Relaxed structures: Pt2In3

In Pt2In3, one In atom in 18 (11-fold site) was replaced by Li, Ni or Au. All runs used one cell of 30 atoms, in which the atoms and the lattice relaxed.

Li substituting for In (11-fold site) in Pt2In3 (P-3m1), 1 in 18, relaxed in r2SCAN:
{"group": "P31m", "cell": {"a": 7.879, "c": 11.141}, "sites": [["In", "1a", 0, 0, 0.1754], ["In", "2b", "1/3", "2/3", 0.1749], ["In", "2b", "1/3", "2/3", 0.677], ["In", "3c", 0, 0.3219, 0.5092], ["In", "3c", 0, 0.3359, 0.9969], ["In", "3c", 0, 0.6653, 0.3258], ["In", "3c", 0, 0.6838, 0.8196], ["Li", "1a", 0, 0, 0.6713], ["Pt", "1a", 0, 0, 0.4178], ["Pt", "1a", 0, 0, 0.9236], ["Pt", "2b", "1/3", "2/3", 0.4191], ["Pt", "2b", "1/3", "2/3", 0.9182], ["Pt", "3c", 0, 0.6552, 0.5783], ["Pt", "3c", 0, 0.6667, 0.0813]]}

Li substituting for In (11-fold site) in Pt2In3 (P-3m1), 1 in 18, relaxed in PBEsol:
{"group": "P31m", "cell": {"a": 7.847, "c": 11.069}, "sites": [["In", "1a", 0, 0, 0.8238], ["In", "2b", "1/3", "2/3", 0.3222], ["In", "2b", "1/3", "2/3", 0.8243], ["In", "3c", 0, 0.3161, 0.181], ["In", "3c", 0, 0.3346, 0.675], ["In", "3c", 0, 0.6643, 0.0031], ["In", "3c", 0, 0.6778, 0.4906], ["Li", "1a", 0, 0, 0.3287], ["Pt", "1a", 0, 0, 0.0751], ["Pt", "1a", 0, 0, 0.5806], ["Pt", "2b", "1/3", "2/3", 0.0802], ["Pt", "2b", "1/3", "2/3", 0.5792], ["Pt", "3c", 0, 0.3333, 0.9204], ["Pt", "3c", 0, 0.3447, 0.4231]]}

Li substituting for In (11-fold site) in Pt2In3 (P-3m1), 1 in 18, relaxed in HSE06:
{"group": "P31m", "cell": {"a": 7.884, "c": 11.104}, "sites": [["In", "1a", 0, 0, 0.8235], ["In", "2b", "1/3", "2/3", 0.3219], ["In", "2b", "1/3", "2/3", 0.8243], ["In", "3c", 0, 0.3155, 0.1813], ["In", "3c", 0, 0.3343, 0.6751], ["In", "3c", 0, 0.6642, 0.0031], ["In", "3c", 0, 0.6776, 0.4906], ["Li", "1a", 0, 0, 0.3289], ["Pt", "1a", 0, 0, 0.0742], ["Pt", "1a", 0, 0, 0.58], ["Pt", "2b", "1/3", "2/3", 0.0795], ["Pt", "2b", "1/3", "2/3", 0.5791], ["Pt", "3c", 0, 0.3331, 0.9209], ["Pt", "3c", 0, 0.3441, 0.4235]]}

Ni substituting for In (11-fold site) in Pt2In3 (P-3m1), 1 in 18, relaxed in r2SCAN:
{"group": "P31m", "cell": {"a": 7.885, "c": 11.049}, "sites": [["In", "1a", 0, 0, 0.1765], ["In", "2b", "1/3", "2/3", 0.1743], ["In", "2b", "1/3", "2/3", 0.6768], ["In", "3c", 0, 0.3242, 0.5143], ["In", "3c", 0, 0.3373, 0.9968], ["In", "3c", 0, 0.6665, 0.3256], ["In", "3c", 0, 0.6899, 0.8176], ["Ni", "1a", 0, 0, 0.6663], ["Pt", "1a", 0, 0, 0.4227], ["Pt", "1a", 0, 0, 0.9223], ["Pt", "2b", "1/3", "2/3", 0.4193], ["Pt", "2b", "1/3", "2/3", 0.9178], ["Pt", "3c", 0, 0.6604, 0.578], ["Pt", "3c", 0, 0.6681, 0.0797]]}

Ni substituting for In (11-fold site) in Pt2In3 (P-3m1), 1 in 18, relaxed in PBEsol:
{"group": "P31m", "cell": {"a": 7.852, "c": 10.976}, "sites": [["In", "1a", 0, 0, 0.178], ["In", "2b", "1/3", "2/3", 0.175], ["In", "2b", "1/3", "2/3", 0.6777], ["In", "3c", 0, 0.324, 0.5147], ["In", "3c", 0, 0.3376, 0.9967], ["In", "3c", 0, 0.6664, 0.3246], ["In", "3c", 0, 0.6919, 0.8162], ["Ni", "1a", 0, 0, 0.6683], ["Pt", "1a", 0, 0, 0.4248], ["Pt", "1a", 0, 0, 0.9251], ["Pt", "2b", "1/3", "2/3", 0.4208], ["Pt", "2b", "1/3", "2/3", 0.9195], ["Pt", "3c", 0, 0.6596, 0.5761], ["Pt", "3c", 0, 0.6684, 0.0777]]}

Ni substituting for In (11-fold site) in Pt2In3 (P-3m1), 1 in 18, relaxed in HSE06:
{"group": "P31m", "cell": {"a": 7.9, "c": 11.004}, "sites": [["In", "1a", 0, 0, 0.823], ["In", "2b", "1/3", "2/3", 0.3215], ["In", "2b", "1/3", "2/3", 0.8247], ["In", "3c", 0, 0.3066, 0.1845], ["In", "3c", 0, 0.3344, 0.6756], ["In", "3c", 0, 0.6628, 0.0035], ["In", "3c", 0, 0.6813, 0.4828], ["Ni", "1a", 0, 0, 0.3339], ["Pt", "1a", 0, 0, 0.0744], ["Pt", "1a", 0, 0, 0.5772], ["Pt", "2b", "1/3", "2/3", 0.0795], ["Pt", "2b", "1/3", "2/3", 0.5786], ["Pt", "3c", 0, 0.3326, 0.923], ["Pt", "3c", 0, 0.3466, 0.4249]]}

Au substituting for In (11-fold site) in Pt2In3 (P-3m1), 1 in 18, relaxed in r2SCAN:
{"group": "P31m", "cell": {"a": 7.902, "c": 11.121}, "sites": [["Au", "1a", 0, 0, 0.6737], ["In", "1a", 0, 0, 0.1757], ["In", "2b", "1/3", "2/3", 0.1744], ["In", "2b", "1/3", "2/3", 0.6771], ["In", "3c", 0, 0.3182, 0.5099], ["In", "3c", 0, 0.3367, 0.998], ["In", "3c", 0, 0.6636, 0.3252], ["In", "3c", 0, 0.6829, 0.8196], ["Pt", "1a", 0, 0, 0.4155], ["Pt", "1a", 0, 0, 0.9283], ["Pt", "2b", "1/3", "2/3", 0.4181], ["Pt", "2b", "1/3", "2/3", 0.9182], ["Pt", "3c", 0, 0.6456, 0.5773], ["Pt", "3c", 0, 0.6665, 0.0804]]}

Au substituting for In (11-fold site) in Pt2In3 (P-3m1), 1 in 18, relaxed in PBEsol:
{"group": "P31m", "cell": {"a": 7.869, "c": 11.045}, "sites": [["Au", "1a", 0, 0, 0.6739], ["In", "1a", 0, 0, 0.1766], ["In", "2b", "1/3", "2/3", 0.1752], ["In", "2b", "1/3", "2/3", 0.6778], ["In", "3c", 0, 0.3191, 0.5101], ["In", "3c", 0, 0.3366, 0.998], ["In", "3c", 0, 0.6639, 0.3243], ["In", "3c", 0, 0.6833, 0.8189], ["Pt", "1a", 0, 0, 0.4173], ["Pt", "1a", 0, 0, 0.9292], ["Pt", "2b", "1/3", "2/3", 0.42], ["Pt", "2b", "1/3", "2/3", 0.9198], ["Pt", "3c", 0, 0.6473, 0.5759], ["Pt", "3c", 0, 0.6666, 0.0786]]}

Au substituting for In (11-fold site) in Pt2In3 (P-3m1), 1 in 18, relaxed in HSE06:
{"group": "P31m", "cell": {"a": 7.914, "c": 11.068}, "sites": [["Au", "1a", 0, 0, 0.6751], ["In", "1a", 0, 0, 0.177], ["In", "2b", "1/3", "2/3", 0.1752], ["In", "2b", "1/3", "2/3", 0.6779], ["In", "3c", 0, 0.319, 0.5101], ["In", "3c", 0, 0.3364, 0.9979], ["In", "3c", 0, 0.6638, 0.324], ["In", "3c", 0, 0.6832, 0.8188], ["Pt", "1a", 0, 0, 0.4178], ["Pt", "1a", 0, 0, 0.9308], ["Pt", "2b", "1/3", "2/3", 0.4203], ["Pt", "2b", "1/3", "2/3", 0.9206], ["Pt", "3c", 0, 0.6472, 0.5751], ["Pt", "3c", 0, 0.6661, 0.0778]]}
